Relaxed structures: TiCo2Al

In TiCo2Al, one Al atom in 8 was replaced by In, Hg or Pb. All runs used one cell of 32 atoms, in which the atoms and the lattice relaxed.

In substituting for Al in TiCo2Al (Fm-3m), 1 in 8, spin-polarized, relaxed in r2SCAN:
{"group": "Fm-3m", "cell": {"a": 11.662}, "sites": [["Al", "4a", 0, 0, 0], ["Al", "24d", 0, 0.25, 0.25], ["Co", "32f", 0.1244, 0.1244, 0.1244], ["Co", "32f", 0.1287, 0.1287, 0.3713], ["In", "4b", 0, 0, 0.5], ["Ti", "8c", 0.25, 0.25, 0.25], ["Ti", "24e", 0, 0, 0.2482]]}

In substituting for Al in TiCo2Al (Fm-3m), 1 in 8, spin-polarized, relaxed in PBEsol:
{"group": "Fm-3m", "cell": {"a": 11.584}, "sites": [["Al", "4a", 0, 0, 0], ["Al", "24d", 0, 0.25, 0.25], ["Co", "32f", 0.1244, 0.1244, 0.1244], ["Co", "32f", 0.1287, 0.1287, 0.3713], ["In", "4b", 0, 0, 0.5], ["Ti", "8c", 0.25, 0.25, 0.25], ["Ti", "24e", 0, 0, 0.2483]]}

In substituting for Al in TiCo2Al (Fm-3m), 1 in 8, spin-polarized, relaxed in r2SCAN+rVV10:
{"group": "Fm-3m", "cell": {"a": 11.632}, "sites": [["Al", "4a", 0, 0, 0], ["Al", "24d", 0, 0.25, 0.25], ["Co", "32f", 0.1244, 0.1244, 0.1244], ["Co", "32f", 0.1286, 0.1286, 0.3714], ["In", "4b", 0, 0, 0.5], ["Ti", "8c", 0.25, 0.25, 0.25], ["Ti", "24e", 0, 0, 0.2482]]}

Hg substituting for Al in TiCo2Al (Fm-3m), 1 in 8, spin-polarized, relaxed in r2SCAN:
{"group": "Fm-3m", "cell": {"a": 11.654}, "sites": [["Al", "4a", 0, 0, 0], ["Al", "24d", 0, 0.25, 0.25], ["Co", "32f", 0.1242, 0.1242, 0.1242], ["Co", "32f", 0.1298, 0.1298, 0.3702], ["Hg", "4b", 0, 0, 0.5], ["Ti", "8c", 0.25, 0.25, 0.25], ["Ti", "24e", 0, 0, 0.2498]]}

Hg substituting for Al in TiCo2Al (Fm-3m), 1 in 8, spin-polarized, relaxed in PBEsol:
{"group": "Fm-3m", "cell": {"a": 11.576}, "sites": [["Al", "4a", 0, 0, 0], ["Al", "24d", 0, 0.25, 0.25], ["Co", "32f", 0.1241, 0.1241, 0.1241], ["Co", "32f", 0.1298, 0.1298, 0.3702], ["Hg", "4b", 0, 0, 0.5], ["Ti", "8c", 0.25, 0.25, 0.25], ["Ti", "24e", 0, 0, 0.2501]]}

Hg substituting for Al in TiCo2Al (Fm-3m), 1 in 8, spin-polarized, relaxed in r2SCAN+rVV10:
{"group": "Fm-3m", "cell": {"a": 11.623}, "sites": [["Al", "4a", 0, 0, 0], ["Al", "24d", 0, 0.25, 0.25], ["Co", "32f", 0.1242, 0.1242, 0.1242], ["Co", "32f", 0.1297, 0.1297, 0.3703], ["Hg", "4b", 0, 0, 0.5], ["Ti", "8c", 0.25, 0.25, 0.25], ["Ti", "24e", 0, 0, 0.2499]]}

Pb substituting for Al in TiCo2Al (Fm-3m), 1 in 8, spin-polarized, relaxed in r2SCAN:
{"group": "Fm-3m", "cell": {"a": 11.696}, "sites": [["Al", "4a", 0, 0, 0], ["Al", "24d", 0, 0.25, 0.25], ["Co", "32f", 0.1241, 0.1241, 0.1241], ["Co", "32f", 0.1296, 0.1296, 0.3704], ["Pb", "4b", 0, 0, 0.5], ["Ti", "8c", 0.25, 0.25, 0.25], ["Ti", "24e", 0, 0, 0.2466]]}

Pb substituting for Al in TiCo2Al (Fm-3m), 1 in 8, spin-polarized, relaxed in PBEsol:
{"group": "Fm-3m", "cell": {"a": 11.618}, "sites": [["Al", "4a", 0, 0, 0], ["Al", "24d", 0, 0.25, 0.25], ["Co", "32f", 0.1241, 0.1241, 0.1241], ["Co", "32f", 0.1297, 0.1297, 0.3703], ["Pb", "4b", 0, 0, 0.5], ["Ti", "8c", 0.25, 0.25, 0.25], ["Ti", "24e", 0, 0, 0.2466]]}

Pb substituting for Al in TiCo2Al (Fm-3m), 1 in 8, spin-polarized, relaxed in r2SCAN+rVV10:
{"group": "Fm-3m", "cell": {"a": 11.665}, "sites": [["Al", "4a", 0, 0, 0], ["Al", "24d", 0, 0.25, 0.25], ["Co", "32f", 0.1241, 0.1241, 0.1241], ["Co", "32f", 0.1295, 0.1295, 0.3705], ["Pb", "4b", 0, 0, 0.5], ["Ti", "8c", 0.25, 0.25, 0.25], ["Ti", "24e", 0, 0, 0.2466]]}
